Relaxed structures: Cd4Zn4S7Se

In Cd4Zn4S7Se, one Zn atom in 12 (site 3 of 4) was replaced by Cu, Ga or In. All runs used one cell of 48 atoms, in which the atoms and the lattice relaxed.

Cd4Zn4S7Se (P3m1), relaxed in r2SCAN:
{"group": "P3m1", "cell": {"a": 3.992, "c": 26.447}, "sites": [["Cd", "1a", 0, 0, 0.1293], ["Cd", "1a", 0, 0, 0.6244], ["Cd", "1b", "1/3", "2/3", 0.4916], ["Cd", "1b", "1/3", "2/3", 0.7574], ["S", "1a", 0, 0, 0.2252], ["S", "1a", 0, 0, 0.4545], ["S", "1a", 0, 0, 0.7199], ["S", "1b", "1/3", "2/3", 0.0921], ["S", "1b", "1/3", "2/3", 0.3403], ["S", "1b", "1/3", "2/3", 0.5871], ["S", "1b", "1/3", "2/3", 0.8534], ["Se", "1a", 0, 0, 0.9726], ["Zn", "1a", 0, 0, 0.3664], ["Zn", "1a", 0, 0, 0.8797], ["Zn", "1b", "1/3", "2/3", 0.0042], ["Zn", "1b", "1/3", "2/3", 0.2519]]}

Cd4Zn4S7Se (P3m1), relaxed in PBEsol:
{"group": "P3m1", "cell": {"a": 3.962, "c": 26.231}, "sites": [["Cd", "1a", 0, 0, 0.1294], ["Cd", "1a", 0, 0, 0.6244], ["Cd", "1c", "2/3", "1/3", 0.4918], ["Cd", "1c", "2/3", "1/3", 0.7572], ["S", "1a", 0, 0, 0.2253], ["S", "1a", 0, 0, 0.4549], ["S", "1a", 0, 0, 0.7198], ["S", "1c", "2/3", "1/3", 0.0923], ["S", "1c", "2/3", "1/3", 0.3405], ["S", "1c", "2/3", "1/3", 0.5872], ["S", "1c", "2/3", "1/3", 0.853], ["Se", "1a", 0, 0, 0.9724], ["Zn", "1a", 0, 0, 0.3666], ["Zn", "1a", 0, 0, 0.8792], ["Zn", "1c", "2/3", "1/3", 0.0043], ["Zn", "1c", "2/3", "1/3", 0.2518]]}

Cd4Zn4S7Se (P3m1), relaxed in HISS:
{"group": "P3m1", "cell": {"a": 3.988, "c": 26.331}, "sites": [["Cd", "1a", 0, 0, 0.129], ["Cd", "1a", 0, 0, 0.6242], ["Cd", "1b", "1/3", "2/3", 0.4918], ["Cd", "1b", "1/3", "2/3", 0.7566], ["S", "1a", 0, 0, 0.225], ["S", "1a", 0, 0, 0.4556], ["S", "1a", 0, 0, 0.7198], ["S", "1b", "1/3", "2/3", 0.0925], ["S", "1b", "1/3", "2/3", 0.3406], ["S", "1b", "1/3", "2/3", 0.5875], ["S", "1b", "1/3", "2/3", 0.8526], ["Se", "1a", 0, 0, 0.9724], ["Zn", "1a", 0, 0, 0.367], ["Zn", "1a", 0, 0, 0.8792], ["Zn", "1b", "1/3", "2/3", 0.0042], ["Zn", "1b", "1/3", "2/3", 0.2519]]}

Cd4Zn4S7Se (P3m1), relaxed in HSE06:
{"group": "P3m1", "cell": {"a": 4.015, "c": 26.468}, "sites": [["Cd", "1a", 0, 0, 0.3759], ["Cd", "1a", 0, 0, 0.871], ["Cd", "1b", "1/3", "2/3", 0.2436], ["Cd", "1b", "1/3", "2/3", 0.5082], ["S", "1a", 0, 0, 0.2802], ["S", "1a", 0, 0, 0.5443], ["S", "1a", 0, 0, 0.7749], ["S", "1b", "1/3", "2/3", 0.1475], ["S", "1b", "1/3", "2/3", 0.4124], ["S", "1b", "1/3", "2/3", 0.6593], ["S", "1b", "1/3", "2/3", 0.9073], ["Se", "1a", 0, 0, 0.0276], ["Zn", "1a", 0, 0, 0.1209], ["Zn", "1a", 0, 0, 0.633], ["Zn", "1b", "1/3", "2/3", 0.7481], ["Zn", "1b", "1/3", "2/3", 0.9959]]}

Cu substituting for Zn (site 3 of 4) in Cd4Zn4S7Se (P3m1), 1 in 12, spin-polarized, relaxed in r2SCAN:
{"group": "P31m", "cell": {"a": 6.913, "c": 26.361}, "sites": [["Cd", "1a", 0, 0, 0.13], ["Cd", "1a", 0, 0, 0.6248], ["Cd", "2b", "1/3", "2/3", 0.1303], ["Cd", "2b", "1/3", "2/3", 0.6229], ["Cd", "3c", 0, 0.6652, 0.757], ["Cd", "3c", 0, 0.6698, 0.4901], ["Cu", "1a", 0, 0, 0.3644], ["S", "1a", 0, 0, 0.226], ["S", "1a", 0, 0, 0.4507], ["S", "1a", 0, 0, 0.7202], ["S", "2b", "1/3", "2/3", 0.2265], ["S", "2b", "1/3", "2/3", 0.4547], ["S", "2b", "1/3", "2/3", 0.7189], ["S", "3c", 0, 0.6664, 0.0927], ["S", "3c", 0, 0.6664, 0.8532], ["S", "3c", 0, 0.6675, 0.3419], ["S", "3c", 0, 0.6687, 0.5861], ["Se", "1a", 0, 0, 0.9728], ["Se", "2b", "1/3", "2/3", 0.9728], ["Zn", "1a", 0, 0, 0.8797], ["Zn", "2b", "1/3", "2/3", 0.3658], ["Zn", "2b", "1/3", "2/3", 0.8798], ["Zn", "3c", 0, 0.6666, 0.0047], ["Zn", "3c", 0, 0.6673, 0.2535]]}

Cu substituting for Zn (site 3 of 4) in Cd4Zn4S7Se (P3m1), 1 in 12, spin-polarized, relaxed in PBEsol:
{"group": "P31m", "cell": {"a": 6.843, "c": 26.237}, "sites": [["Cd", "1a", 0, 0, 0.1303], ["Cd", "1a", 0, 0, 0.6245], ["Cd", "2b", "1/3", "2/3", 0.1305], ["Cd", "2b", "1/3", "2/3", 0.6239], ["Cd", "3c", 0, 0.6662, 0.7571], ["Cd", "3c", 0, 0.6712, 0.491], ["Cu", "1a", 0, 0, 0.365], ["S", "1a", 0, 0, 0.2256], ["S", "1a", 0, 0, 0.4516], ["S", "1a", 0, 0, 0.7197], ["S", "2b", "1/3", "2/3", 0.226], ["S", "2b", "1/3", "2/3", 0.4546], ["S", "2b", "1/3", "2/3", 0.7192], ["S", "3c", 0, 0.6665, 0.0926], ["S", "3c", 0, 0.6666, 0.8529], ["S", "3c", 0, 0.6673, 0.5865], ["S", "3c", 0, 0.6719, 0.3414], ["Se", "1a", 0, 0, 0.9724], ["Se", "2b", "1/3", "2/3", 0.9724], ["Zn", "1a", 0, 0, 0.8793], ["Zn", "2b", "1/3", "2/3", 0.3657], ["Zn", "2b", "1/3", "2/3", 0.8793], ["Zn", "3c", 0, 0.6666, 0.0048], ["Zn", "3c", 0, 0.6672, 0.2532]]}

Ga substituting for Zn (site 3 of 4) in Cd4Zn4S7Se (P3m1), 1 in 12, relaxed in r2SCAN:
{"group": "P31m", "cell": {"a": 6.943, "c": 26.46}, "sites": [["Cd", "1a", 0, 0, 0.129], ["Cd", "1a", 0, 0, 0.6253], ["Cd", "2b", "1/3", "2/3", 0.1281], ["Cd", "2b", "1/3", "2/3", 0.6251], ["Cd", "3c", 0, 0.6649, 0.4926], ["Cd", "3c", 0, 0.6665, 0.7578], ["Ga", "1a", 0, 0, 0.3647], ["S", "1a", 0, 0, 0.2257], ["S", "1a", 0, 0, 0.4539], ["S", "1a", 0, 0, 0.7206], ["S", "2b", "1/3", "2/3", 0.2246], ["S", "2b", "1/3", "2/3", 0.4547], ["S", "2b", "1/3", "2/3", 0.7206], ["S", "3c", 0, 0.6586, 0.3397], ["S", "3c", 0, 0.6666, 0.8538], ["S", "3c", 0, 0.667, 0.5876], ["S", "3c", 0, 0.6675, 0.0921], ["Se", "1a", 0, 0, 0.9727], ["Se", "2b", "1/3", "2/3", 0.9729], ["Zn", "1a", 0, 0, 0.8796], ["Zn", "2b", "1/3", "2/3", 0.3669], ["Zn", "2b", "1/3", "2/3", 0.8797], ["Zn", "3c", 0, 0.6651, 0.2505], ["Zn", "3c", 0, 0.667, 0.0038]]}

Ga substituting for Zn (site 3 of 4) in Cd4Zn4S7Se (P3m1), 1 in 12, relaxed in PBEsol:
{"group": "P31m", "cell": {"a": 6.89, "c": 26.249}, "sites": [["Cd", "1a", 0, 0, 0.1289], ["Cd", "1a", 0, 0, 0.6253], ["Cd", "2b", "1/3", "2/3", 0.1282], ["Cd", "2b", "1/3", "2/3", 0.6252], ["Cd", "3c", 0, 0.6644, 0.4929], ["Cd", "3c", 0, 0.6666, 0.7575], ["Ga", "1a", 0, 0, 0.3652], ["S", "1a", 0, 0, 0.2255], ["S", "1a", 0, 0, 0.4547], ["S", "1a", 0, 0, 0.7205], ["S", "2b", "1/3", "2/3", 0.2246], ["S", "2b", "1/3", "2/3", 0.4551], ["S", "2b", "1/3", "2/3", 0.7205], ["S", "3c", 0, 0.66, 0.3398], ["S", "3c", 0, 0.6666, 0.8535], ["S", "3c", 0, 0.667, 0.5879], ["S", "3c", 0, 0.6672, 0.0923], ["Se", "1a", 0, 0, 0.9725], ["Se", "2b", "1/3", "2/3", 0.9726], ["Zn", "1a", 0, 0, 0.8791], ["Zn", "2b", "1/3", "2/3", 0.367], ["Zn", "2b", "1/3", "2/3", 0.8791], ["Zn", "3c", 0, 0.6656, 0.2502], ["Zn", "3c", 0, 0.6669, 0.0038]]}

Ga substituting for Zn (site 3 of 4) in Cd4Zn4S7Se (P3m1), 1 in 12, relaxed in HSE06:
{"group": "P31m", "cell": {"a": 6.98, "c": 26.49}, "sites": [["Cd", "1a", 0, 0, 0.1282], ["Cd", "1a", 0, 0, 0.625], ["Cd", "2b", "1/3", "2/3", 0.128], ["Cd", "2b", "1/3", "2/3", 0.6248], ["Cd", "3c", 0, 0.6645, 0.4929], ["Cd", "3c", 0, 0.6666, 0.7568], ["Ga", "1a", 0, 0, 0.3658], ["S", "1a", 0, 0, 0.2251], ["S", "1a", 0, 0, 0.4546], ["S", "1a", 0, 0, 0.7205], ["S", "2b", "1/3", "2/3", 0.2247], ["S", "2b", "1/3", "2/3", 0.4557], ["S", "2b", "1/3", "2/3", 0.7204], ["S", "3c", 0, 0.664, 0.3403], ["S", "3c", 0, 0.6667, 0.853], ["S", "3c", 0, 0.6669, 0.0927], ["S", "3c", 0, 0.667, 0.588], ["Se", "1a", 0, 0, 0.9727], ["Se", "2b", "1/3", "2/3", 0.9727], ["Zn", "1a", 0, 0, 0.879], ["Zn", "2b", "1/3", "2/3", 0.3674], ["Zn", "2b", "1/3", "2/3", 0.879], ["Zn", "3c", 0, 0.6662, 0.2503], ["Zn", "3c", 0, 0.6668, 0.0038]]}

In substituting for Zn (site 3 of 4) in Cd4Zn4S7Se (P3m1), 1 in 12, spin-polarized, relaxed in r2SCAN:
{"group": "P31m", "cell": {"a": 6.971, "c": 26.459}, "sites": [["Cd", "1a", 0, 0, 0.1308], ["Cd", "1a", 0, 0, 0.6248], ["Cd", "2b", "1/3", "2/3", 0.1257], ["Cd", "2b", "1/3", "2/3", 0.6263], ["Cd", "3c", 0, 0.6624, 0.4939], ["Cd", "3c", 0, 0.6677, 0.7578], ["In", "1a", 0, 0, 0.3616], ["S", "1a", 0, 0, 0.2275], ["S", "1a", 0, 0, 0.4601], ["S", "1a", 0, 0, 0.7207], ["S", "2b", "1/3", "2/3", 0.2217], ["S", "2b", "1/3", "2/3", 0.456], ["S", "2b", "1/3", "2/3", 0.7217], ["S", "3c", 0, 0.626, 0.3374], ["S", "3c", 0, 0.665, 0.5894], ["S", "3c", 0, 0.6666, 0.8539], ["S", "3c", 0, 0.6707, 0.0914], ["Se", "1a", 0, 0, 0.9721], ["Se", "2b", "1/3", "2/3", 0.9727], ["Zn", "1a", 0, 0, 0.8793], ["Zn", "2b", "1/3", "2/3", 0.3679], ["Zn", "2b", "1/3", "2/3", 0.8797], ["Zn", "3c", 0, 0.6575, 0.2494], ["Zn", "3c", 0, 0.668, 0.0034]]}

In substituting for Zn (site 3 of 4) in Cd4Zn4S7Se (P3m1), 1 in 12, spin-polarized, relaxed in PBEsol:
{"group": "P31m", "cell": {"a": 6.916, "c": 26.259}, "sites": [["Cd", "1a", 0, 0, 0.1306], ["Cd", "1a", 0, 0, 0.625], ["Cd", "2b", "1/3", "2/3", 0.1258], ["Cd", "2b", "1/3", "2/3", 0.6264], ["Cd", "3c", 0, 0.6623, 0.4943], ["Cd", "3c", 0, 0.6677, 0.7577], ["In", "1a", 0, 0, 0.3621], ["S", "1a", 0, 0, 0.2274], ["S", "1a", 0, 0, 0.4603], ["S", "1a", 0, 0, 0.7206], ["S", "2b", "1/3", "2/3", 0.2219], ["S", "2b", "1/3", "2/3", 0.4563], ["S", "2b", "1/3", "2/3", 0.7216], ["S", "3c", 0, 0.6294, 0.3376], ["S", "3c", 0, 0.6651, 0.5895], ["S", "3c", 0, 0.6666, 0.8536], ["S", "3c", 0, 0.6705, 0.0916], ["Se", "1a", 0, 0, 0.9719], ["Se", "2b", "1/3", "2/3", 0.9726], ["Zn", "1a", 0, 0, 0.8788], ["Zn", "2b", "1/3", "2/3", 0.3682], ["Zn", "2b", "1/3", "2/3", 0.8791], ["Zn", "3c", 0, 0.6586, 0.2489], ["Zn", "3c", 0, 0.6679, 0.0033]]}
